Relaxed structures: WMoSe4

One point defect at a time was put into strained WMoSe4: Se vacancy (next to 3 W); Mo vacancy; Mo-on-W antisite. The perfect cell has 24 atoms. Its lattice was held, and the atoms relaxed.

WMoSe4 (P-6m2), under +0.75% of biaxial strain in the (0001) plane, relaxed in PBE+D3(BJ) (GPAW):
{"group": "P-6m2", "cell": {"a": 3.301, "c": 12.704}, "sites": [["Mo", "1d", "1/3", "2/3", 0.5], ["Se", "2g", 0, 0, 0.3689], ["Se", "2h", "1/3", "2/3", 0.132], ["W", "1a", 0, 0, 0]]}

A neutral Se vacancy (next to 3 W) in WMoSe4 (P-6m2), under +0.75% of biaxial strain in the (0001) plane, 24-atom cell, relaxed in PBE+D3(BJ) (GPAW):
{"group": "P3m1", "cell": {"a": 6.602, "c": 12.704}, "sites": [["Mo", "1a", 0, 0, 0.4997], ["Mo", "3d", 0.5, 0.0001, 0.499], ["Se", "1a", 0, 0, 0.8638], ["Se", "1b", "1/3", "2/3", 0.368], ["Se", "1b", "1/3", "2/3", 0.6302], ["Se", "3d", 0.0007, 0.5004, 0.132], ["Se", "3d", 0.3323, 0.1661, 0.3681], ["Se", "3d", 0.3339, 0.167, 0.6303], ["Se", "3d", 0.5032, 0.0064, 0.8714], ["W", "1b", "1/3", "2/3", 0.0012], ["W", "3d", 0.3169, 0.1585, 0.0008]]}

A neutral Mo vacancy in WMoSe4 (P-6m2), under +0.75% of biaxial strain in the (0001) plane, 24-atom cell, relaxed in PBE+D3(BJ) (GPAW):
{"group": "P-6m2", "cell": {"a": 6.602, "c": 12.704}, "sites": [["Mo", "3k", 0.0016, 0.5008, 0.5], ["Se", "2g", 0, 0, 0.1319], ["Se", "2h", "1/3", "2/3", 0.3687], ["Se", "6n", 0.3257, 0.1628, 0.3721], ["Se", "6n", 0.5001, 0.0002, 0.1321], ["W", "1c", "1/3", "2/3", 0], ["W", "3j", 0.3333, 0.1667, 0]]}

A neutral Mo-on-W antisite in WMoSe4 (P-6m2), under +0.75% of biaxial strain in the (0001) plane, 24-atom cell, relaxed in PBE+D3(BJ) (GPAW):
{"group": "P-6m2", "cell": {"a": 6.602, "c": 12.704}, "sites": [["Mo", "1a", 0, 0, 0], ["Mo", "1f", "2/3", "1/3", 0.5], ["Mo", "3k", 0.1667, 0.3333, 0.5], ["Se", "2g", 0, 0, 0.3689], ["Se", "2i", "2/3", "1/3", 0.1316], ["Se", "6n", 0, 0.5, 0.3689], ["Se", "6n", 0.1665, 0.333, 0.1318], ["W", "3j", 0.0011, 0.5006, 0]]}
